Crystal record: MgCdGe2As4 (P2221)

MgCdGe2As4 was derived from CdGeAs2 (I-42d) by making a 2 + 2 superlattice of Cd and Mg (001) planes (on the ordered crystal's own axes).

How was it computed?
VASP relaxed the cell in r2SCAN, with PBE PAW potentials (Mg, Ge_d, As, Cd), a 500 eV cutoff, Gaussian smearing of 0.02 eV. That geometry also served for the hybrid HSEsol (VASP). A copy was also relaxed with PBE (GPAW).

Computing times, on virtual CPUs of a shared server
Method | k-points | One run
r2SCAN (VASP) | 4×4×2 | not given
r2SCAN (GPAW) | 4×4×2 | 10 min on 8 CPUs
PBE (GPAW) | 4×4×2 | 2.2 min on 4 CPUs
HSEsol (VASP) | 3×3×1 | not given
One run is the wall time to compute the 16-atom cell from scratch, at fixed geometry with those k-points, plus any analysis of its bands, orbitals and charges, which differs between methods.

Where are the atoms?
The crystal is orthorhombic (P2221). Its primitive cell in POSCAR format:
MgCdGe2As4
1.0
0 -5.9624 0
-5.9781 0 0
0 0 -11.205
Ge As Mg Cd
4 8 2 2
Direct
0 0 0.9998
0.5 0.5 0.5007
0.5 0 0.7493
0 0.5 0.2502
0.2458 0.7775 0.872
0.7542 0.2775 0.378
0.7239 0.75 0.625
0.2235 0.25 0.125
0.7542 0.2225 0.872
0.2458 0.7225 0.378
0.2761 0.25 0.625
0.7765 0.75 0.125
0 0.5 0.7479
0 0 0.5021
0.5 0 0.2533
0.5 0.5 0.9967

What is known of its stability?
At 0 K, the machine-learned potential MACE-MPA-0 finds no imaginary vibration in a supercell of 64 atoms.

What does the calculation predict?
Property | Method and value
Band gap (eV) | r2SCAN gives 0.63, HSEsol gives 0.90, PBE gives 0.04
Formation energy (eV/atom) | r2SCAN gives −0.258, PBE gives −0.184
Volume per atom (Å³) | r2SCAN gives 24.96, PBE gives 25.85
Harmonic-mean electron mass (m_e) | r2SCAN gives 0.056

In r2SCAN the gap is direct in this ordered cell; the valence edge is mainly As p; the conduction edge is mainly As s and Ge s.